Relaxed structures: TiWAl6

In TiWAl6, every Ti atom was replaced by Cu, Zr or Mo. Each began in the structure of TiWAl6, and the atoms and the lattice relaxed within its symmetry.

TiWAl6 (P4/mmm), relaxed in PBEsol:
{"group": "P4/mmm", "cell": {"a": 3.792, "c": 8.395}, "sites": [["Al", "1b", 0, 0, 0.5], ["Al", "1c", 0.5, 0.5, 0], ["Al", "4i", 0, 0.5, 0.2507], ["Ti", "1d", 0.5, 0.5, 0.5], ["W", "1a", 0, 0, 0]]}

CuWAl6 (P4/mmm), unstable to distortion according to a learned potential, relaxed in r2SCAN:
{"group": "P4/mmm", "cell": {"a": 3.825, "c": 8.116}, "sites": [["Al", "1b", 0, 0, 0.5], ["Al", "1c", 0.5, 0.5, 0], ["Al", "4i", 0, 0.5, 0.2531], ["Cu", "1d", 0.5, 0.5, 0.5], ["W", "1a", 0, 0, 0]]}

ZrWAl6 (P4/mmm), relaxed in r2SCAN:
{"group": "P4/mmm", "cell": {"a": 3.861, "c": 8.589}, "sites": [["Al", "1b", 0, 0, 0.5], ["Al", "1c", 0.5, 0.5, 0], ["Al", "4i", 0, 0.5, 0.2424], ["W", "1a", 0, 0, 0], ["Zr", "1d", 0.5, 0.5, 0.5]]}

MoWAl6 (P4/mmm), unstable to distortion according to a learned potential, relaxed in r2SCAN:
{"group": "P4/mmm", "cell": {"a": 3.793, "c": 8.297}, "sites": [["Al", "1b", 0, 0, 0.5], ["Al", "1c", 0.5, 0.5, 0], ["Al", "4i", 0, 0.5, 0.2494], ["Mo", "1d", 0.5, 0.5, 0.5], ["W", "1a", 0, 0, 0]]}

CuWAl6 (P4/mmm), held on the lattice of TiWAl6, relaxed in PBEsol:
{"group": "P4/mmm", "cell": {"a": 3.791, "c": 8.395}, "sites": [["Al", "1b", 0, 0, 0.5], ["Al", "1c", 0.5, 0.5, 0], ["Al", "4i", 0, 0.5, 0.2514], ["Cu", "1d", 0.5, 0.5, 0.5], ["W", "1a", 0, 0, 0]]}

CuWAl6 (P4/mmm), held on the lattice of TiWAl6, relaxed in r2SCAN:
{"group": "P4/mmm", "cell": {"a": 3.799, "c": 8.397}, "sites": [["Al", "1b", 0, 0, 0.5], ["Al", "1c", 0.5, 0.5, 0], ["Al", "4i", 0, 0.5, 0.2519], ["Cu", "1d", 0.5, 0.5, 0.5], ["W", "1a", 0, 0, 0]]}
